Relaxed structures: AgC4N3

Hydrostatic pressure was applied to AgC4N3. The atoms and the lattice relaxed at each pressure.

AgC4N3 (Ima2), relaxed in rev-vdW-DF2 (VASP):
{"group": "Ima2", "cell": {"a": 7.896, "b": 9.732, "c": 6.373}, "sites": [["Ag", "4b", 0.25, 0.6291, 0.0002], ["C", "4b", 0.25, 0.0541, 0.0708], ["C", "4b", 0.25, 0.1245, 0.8791], ["C", "8c", 0.0959, 0.1572, 0.7825], ["N", "4b", 0.25, 0.504, 0.7314], ["N", "8c", 0.0344, 0.6845, 0.205]]}

AgC4N3 (Ima2), at 2 GPa, relaxed in rev-vdW-DF2 (VASP):
{"group": "Ima2", "cell": {"a": 7.844, "b": 8.922, "c": 6.421}, "sites": [["Ag", "4b", 0.25, 0.1315, 0.002], ["C", "4b", 0.25, 0.5553, 0.0698], ["C", "4b", 0.25, 0.6269, 0.8764], ["C", "8c", 0.0951, 0.6622, 0.7811], ["N", "4b", 0.25, 0.0004, 0.7343], ["N", "8c", 0.0365, 0.1922, 0.2059]]}

AgC4N3 (Ima2), at 2 GPa, relaxed in r2SCAN+D3(BJ) (VASP):
{"group": "Ima2", "cell": {"a": 7.822, "b": 8.84, "c": 6.404}, "sites": [["Ag", "4b", 0.25, 0.1379, 0.9974], ["C", "4b", 0.25, 0.5546, 0.0679], ["C", "4b", 0.25, 0.6264, 0.8748], ["C", "8c", 0.095, 0.6631, 0.7817], ["N", "4b", 0.25, 0.0003, 0.7327], ["N", "8c", 0.0374, 0.1942, 0.2101]]}

AgC4N3 (Ima2), at 4 GPa, relaxed in rev-vdW-DF2 (VASP):
{"group": "Ima2", "cell": {"a": 7.856, "b": 8.468, "c": 6.396}, "sites": [["Ag", "4b", 0.25, 0.134, 0.0067], ["C", "4b", 0.25, 0.5538, 0.0692], ["C", "4b", 0.25, 0.6261, 0.8737], ["C", "8c", 0.0956, 0.6641, 0.7792], ["N", "4b", 0.25, 0.5003, 0.2372], ["N", "8c", 0.036, 0.1969, 0.2056]]}

AgC4N3 (Ima2), at 4 GPa, relaxed in r2SCAN+D3(BJ) (VASP):
{"group": "Ima2", "cell": {"a": 7.833, "b": 8.433, "c": 6.381}, "sites": [["Ag", "4b", 0.25, 0.1394, 0.0024], ["C", "4b", 0.25, 0.5533, 0.0675], ["C", "4b", 0.25, 0.6257, 0.8725], ["C", "8c", 0.0954, 0.6646, 0.7799], ["N", "4b", 0.25, 0.5004, 0.2354], ["N", "8c", 0.0368, 0.1979, 0.2094]]}

AgC4N3 (Ima2), at 6 GPa, relaxed in rev-vdW-DF2 (VASP):
{"group": "Ima2", "cell": {"a": 8.476, "b": 8.421, "c": 5.607}, "sites": [["Ag", "4b", 0.25, 0.6811, 0.0628], ["C", "4b", 0.25, 0.0512, 0.0873], ["C", "4b", 0.25, 0.1102, 0.855], ["C", "8c", 0.1067, 0.1536, 0.7524], ["N", "4b", 0.25, 0.0093, 0.2861], ["N", "8c", 0.0158, 0.694, 0.1802]]}

AgC4N3 (Ima2), at 6 GPa, relaxed in r2SCAN+D3(BJ) (VASP):
{"group": "Ima2", "cell": {"a": 8.452, "b": 8.381, "c": 5.609}, "sites": [["Ag", "4b", 0.25, 0.1855, 0.0577], ["C", "4b", 0.25, 0.5499, 0.0862], ["C", "4b", 0.25, 0.6094, 0.8554], ["C", "8c", 0.1069, 0.6534, 0.754], ["N", "4b", 0.25, 0.5075, 0.2837], ["N", "8c", 0.0154, 0.1941, 0.1827]]}
